Relaxed structures: InGa3N4

One point defect at a time was put into InGa3N4: N vacancy (site 1 of 4); N vacancy (site 3 of 4); Ga vacancy (site 2 of 3). The perfect cell has 32 atoms. Its lattice was held, and the atoms relaxed.

A neutral N vacancy (site 1 of 4) in InGa3N4 (P3m1), 32-atom cell, relaxed in PBEsol (Quantum ESPRESSO):
{"group": "P3m1", "cell": {"a": 6.531, "c": 10.716}, "sites": [["Ga", "1a", 0, 0, 0.2634], ["Ga", "1b", "1/3", "2/3", 0.0104], ["Ga", "1b", "1/3", "2/3", 0.4912], ["Ga", "3d", 0.001, 0.5005, 0.2493], ["Ga", "3d", 0.3319, 0.1659, 0.012], ["Ga", "3d", 0.336, 0.168, 0.4866], ["In", "1a", 0, 0, 0.751], ["In", "3d", 0.501, 0.002, 0.751], ["N", "1a", 0, 0, 0.9532], ["N", "1b", "1/3", "2/3", 0.1925], ["N", "1b", "1/3", "2/3", 0.6703], ["N", "3d", 0.002, 0.501, 0.4311], ["N", "3d", 0.3308, 0.1654, 0.1952], ["N", "3d", 0.3316, 0.1658, 0.6652], ["N", "3d", 0.5003, 0.0006, 0.9548]]}

A neutral N vacancy (site 3 of 4) in InGa3N4 (P3m1), 32-atom cell, spin-polarized, relaxed in PBEsol (Quantum ESPRESSO):
{"group": "P3m1", "cell": {"a": 6.531, "c": 10.716}, "sites": [["Ga", "1a", 0, 0, 0.2491], ["Ga", "1b", "1/3", "2/3", 0.011], ["Ga", "1b", "1/3", "2/3", 0.4887], ["Ga", "3d", 0.0002, 0.5001, 0.2502], ["Ga", "3d", 0.3298, 0.1649, 0.492], ["Ga", "3d", 0.3393, 0.1696, 0.0073], ["In", "1a", 0, 0, 0.7767], ["In", "3d", 0.5003, 0.0006, 0.7482], ["N", "1a", 0, 0, 0.4301], ["N", "1b", "1/3", "2/3", 0.193], ["N", "1b", "1/3", "2/3", 0.6674], ["N", "3d", 0.0022, 0.5011, 0.9517], ["N", "3d", 0.3221, 0.161, 0.6721], ["N", "3d", 0.3326, 0.1663, 0.1896], ["N", "3d", 0.5008, 0.0015, 0.4324]]}

A neutral Ga vacancy (site 2 of 3) in InGa3N4 (P3m1), 32-atom cell, spin-polarized, relaxed in PBEsol (Quantum ESPRESSO):
{"group": "P3m1", "cell": {"a": 6.531, "c": 10.716}, "sites": [["Ga", "1a", 0, 0, 0.2496], ["Ga", "1b", "1/3", "2/3", 0.012], ["Ga", "3d", 0.3295, 0.1647, 0.4916], ["Ga", "3d", 0.3336, 0.1668, 0.011], ["Ga", "3d", 0.5006, 0.0013, 0.2505], ["In", "1a", 0, 0, 0.7544], ["In", "3d", 0.0059, 0.5029, 0.7509], ["N", "1a", 0, 0, 0.4329], ["N", "1a", 0, 0, 0.954], ["N", "1b", "1/3", "2/3", 0.1951], ["N", "1b", "1/3", "2/3", 0.666], ["N", "3d", 0.3317, 0.1658, 0.1914], ["N", "3d", 0.3327, 0.1664, 0.6713], ["N", "3d", 0.5001, 0.0002, 0.9542], ["N", "3d", 0.5199, 0.0398, 0.4277]]}
